Crystal record: AgAuReCl6 (R3)

The starting structure is that of ReAg2Cl6 (R-3), with 1/2 of the Ag replaced by Au in one ordered arrangement.

We optimised the atoms and lattice with plane-wave rev-vdW-DF2 in VASP, keeping the symmetry. We then ran rSCAN (GPAW) on the result.

Computing times, on virtual CPUs of a shared server
Method | k-points | One run
rev-vdW-DF2 (VASP) | 5×5×5 | not given
rSCAN (GPAW) | 5×5×5 | 3.7 min on 8 CPUs
One run is the wall time to compute the 9-atom cell from scratch, at fixed geometry with those k-points, plus any analysis of its bands, orbitals and charges, which differs between methods.

A machine-learned potential finds that this structure, once disturbed, distorts and gains at least 43 meV per atom. Spin-orbit coupling is left out of the properties listed below, though the crystal holds Re. The spins were started parallel, and another order may lie lower.

Property | rev-vdW-DF2 | rSCAN
Band gap (eV) | 0.32 | 1.17
Formation energy (eV/atom) | −0.525 | n/a
Spin moment per atom (μB) | 0.33 | 0.33
Volume per atom (Å³) | 22.88 | n/a

In rev-vdW-DF2 the valence edge is mainly Re d and Cl p; the conduction edge is mainly Re d.

data_AgAuReCl6
_symmetry_space_group_name_H-M 'R3'
_symmetry_Int_Tables_number 146
_cell_length_a 6.467
_cell_length_b 6.467
_cell_length_c 17.051
_cell_angle_alpha 90
_cell_angle_beta 90
_cell_angle_gamma 120
loop_
_atom_site_label
_atom_site_fract_x
_atom_site_fract_y
_atom_site_fract_z
Cl1 0.29 0.3492 0.0839
Cl2 0.0133 0.3959 0.2457
Ag1 0 0 0.2624
Re1 0 0 0.4995
Au1 0 0 0.7493

Re has 6 Cl at 2.36 to 2.38 Å; Ag has 3 Cl at 2.53 Å; Au has 3 Cl at 2.49 Å.